Relaxed structures: TiNb2AlC3

In TiNb2AlC3, every Ti atom was replaced by Cr or Mo. Each began in the structure of TiNb2AlC3, and the atoms and the lattice relaxed within its symmetry.

TiNb2AlC3 (R3m), relaxed in PBEsol (Quantum ESPRESSO):
{"group": "R3m", "cell": {"a": 3.118, "c": 29.129}, "sites": [["Al", "3a", 0, 0, 0.3758], ["C", "3a", 0, 0, 0.0036], ["C", "3a", 0, 0, 0.2473], ["C", "3a", 0, 0, 0.7545], ["Nb", "3a", 0, 0, 0.6256], ["Nb", "3a", 0, 0, 0.8742], ["Ti", "3a", 0, 0, 0.1191]]}

MoNb2AlC3 (R3m), relaxed in r2SCAN (VASP):
{"group": "R3m", "cell": {"a": 3.113, "c": 29.227}, "sites": [["Al", "3a", 0, 0, 0.3749], ["C", "3a", 0, 0, 0.0035], ["C", "3a", 0, 0, 0.2465], ["C", "3a", 0, 0, 0.7548], ["Mo", "3a", 0, 0, 0.1224], ["Nb", "3a", 0, 0, 0.625], ["Nb", "3a", 0, 0, 0.8729]]}

CrNb2AlC3 (R3m), held on the lattice of TiNb2AlC3, spin-polarized, relaxed in PBEsol (Quantum ESPRESSO):
{"group": "R3m", "cell": {"a": 3.118, "c": 29.129}, "sites": [["Al", "3a", 0, 0, 0.3763], ["C", "3a", 0, 0, 0.0038], ["C", "3a", 0, 0, 0.2449], ["C", "3a", 0, 0, 0.7613], ["Cr", "3a", 0, 0, 0.1191], ["Nb", "3a", 0, 0, 0.6239], ["Nb", "3a", 0, 0, 0.8706]]}
